Relaxed structures: MgCd2ZnO4

A uniaxial stress strained MgCd2ZnO4 along [100]. Positive strain is tensile. Indices refer to the conventional cell of the ordered crystal (Cm). The atoms and the rest of the lattice relaxed, so that the only stress is the imposed one.

MgCd2ZnO4 (Cm), relaxed in PBEsol (GPAW):
{"group": "Cm", "cell": {"a": 12.642, "b": 3.388, "c": 5.837, "beta": 117.43}, "sites": [["Cd", "2a", 0.2527, 0.5, 0.4196], ["Cd", "2a", 0.2558, 0, 0.9204], ["Mg", "2a", 0.5, 0, 0.5034], ["O", "2a", 0.1727, 0, 0.1715], ["O", "2a", 0.1736, 0.5, 0.6757], ["O", "2a", 0.4479, 0.5, 0.6142], ["O", "2a", 0.4504, 0, 0.1173], ["Zn", "2a", 0.499, 0.5, 0.9966]]}

MgCd2ZnO4 (Cm), -0.75% uniaxial strain along [100], relaxed in PBEsol (GPAW):
{"group": "Cm", "cell": {"a": 12.548, "b": 3.398, "c": 5.834, "beta": 116.99}, "sites": [["Cd", "2a", 0.2522, 0.5, 0.4171], ["Cd", "2a", 0.2557, 0, 0.918], ["Mg", "2a", 0.4997, 0, 0.5039], ["O", "2a", 0.173, 0, 0.172], ["O", "2a", 0.1737, 0.5, 0.6764], ["O", "2a", 0.4481, 0.5, 0.6157], ["O", "2a", 0.4508, 0, 0.1189], ["Zn", "2a", 0.4988, 0.5, 0.9969]]}

MgCd2ZnO4 (Cm), -1.5% uniaxial strain along [100], relaxed in PBEsol (GPAW):
{"group": "Cm", "cell": {"a": 12.453, "b": 3.407, "c": 5.83, "beta": 116.54}, "sites": [["Cd", "2a", 0.2518, 0.5, 0.4146], ["Cd", "2a", 0.2557, 0, 0.9155], ["Mg", "2a", 0.4994, 0, 0.5044], ["O", "2a", 0.1733, 0, 0.1724], ["O", "2a", 0.1739, 0.5, 0.6771], ["O", "2a", 0.4482, 0.5, 0.6171], ["O", "2a", 0.4512, 0, 0.1205], ["Zn", "2a", 0.4986, 0.5, 0.9972]]}

MgCd2ZnO4 (Cm), -2.25% uniaxial strain along [100], relaxed in PBEsol (GPAW):
{"group": "Cm", "cell": {"a": 12.358, "b": 3.418, "c": 5.826, "beta": 116.1}, "sites": [["Cd", "2a", 0.2514, 0.5, 0.4121], ["Cd", "2a", 0.2555, 0, 0.913], ["Mg", "2a", 0.4991, 0, 0.5048], ["O", "2a", 0.1736, 0, 0.1731], ["O", "2a", 0.1741, 0.5, 0.6778], ["O", "2a", 0.4483, 0.5, 0.6184], ["O", "2a", 0.4515, 0, 0.1219], ["Zn", "2a", 0.4984, 0.5, 0.9975]]}

MgCd2ZnO4 (Cm), -2.25% uniaxial strain along [100], other dimensions held, relaxed in PBEsol (GPAW):
{"group": "Cm", "cell": {"a": 12.358, "b": 3.388, "c": 5.809, "beta": 116.9}, "sites": [["Cd", "2a", 0.2514, 0.5, 0.4148], ["Cd", "2a", 0.2558, 0, 0.9158], ["Mg", "2a", 0.4986, 0, 0.5039], ["O", "2a", 0.1735, 0, 0.1717], ["O", "2a", 0.1738, 0.5, 0.6768], ["O", "2a", 0.4487, 0.5, 0.6174], ["O", "2a", 0.4522, 0, 0.1217], ["Zn", "2a", 0.4979, 0.5, 0.9965]]}
